Relaxed structures: K3B2Ta3O12

In K3B2Ta3O12, a fraction x of the Ta atoms was replaced by Nb. Every composition used one cell of 20 atoms with 3 of these sites, and the atoms and the lattice relaxed.

K3B2Ta3O12 (P-62m), relaxed in r2SCAN (VASP):
{"group": "P-62m", "cell": {"a": 8.814, "c": 3.909}, "sites": [["B", "2c", "1/3", "2/3", 0], ["K", "3g", 0, 0.4043, 0.5], ["O", "3f", 0, 0.1804, 0], ["O", "3g", 0, 0.7365, 0.5], ["O", "6j", 0.1878, 0.6845, 0], ["Ta", "3f", 0, 0.7535, 0]]}

K3B2TaNb2O12 (Amm2), relaxed in PBEsol (Quantum ESPRESSO):
{"group": "Amm2", "cell": {"a": 3.896, "b": 15.264, "c": 8.817}, "sites": [["B", "4d", 0, 0.1664, 0.5], ["K", "2b", 0.5, 0, 0.4011], ["K", "4e", 0.5, 0.2033, 0.7992], ["Nb", "4d", 0, 0.1232, 0.1224], ["O", "2a", 0, 0, 0.1774], ["O", "2b", 0.5, 0, 0.7364], ["O", "4d", 0, 0.0897, 0.9108], ["O", "4d", 0, 0.0937, 0.5918], ["O", "4d", 0, 0.1566, 0.3457], ["O", "4d", 0, 0.2483, 0.5633], ["O", "4e", 0.5, 0.1326, 0.1329], ["Ta", "2a", 0, 0, 0.7526]]}

K3B2Nb3O12 (P-62m), relaxed in r2SCAN (VASP):
{"group": "P-62m", "cell": {"a": 8.828, "c": 3.898}, "sites": [["B", "2c", "1/3", "2/3", 0], ["K", "3g", 0, 0.4048, 0.5], ["Nb", "3f", 0, 0.7539, 0], ["O", "3f", 0, 0.1783, 0], ["O", "3g", 0, 0.7357, 0.5], ["O", "6j", 0.1892, 0.6865, 0]]}

K3B2Nb3O12 (P-62m), relaxed in PBEsol (Quantum ESPRESSO):
{"group": "P-62m", "cell": {"a": 8.819, "c": 3.891}, "sites": [["B", "2c", "1/3", "2/3", 0], ["K", "3g", 0, 0.4044, 0.5], ["Nb", "3f", 0, 0.7536, 0], ["O", "3f", 0, 0.1778, 0], ["O", "3g", 0, 0.7347, 0.5], ["O", "6j", 0.1888, 0.6865, 0]]}
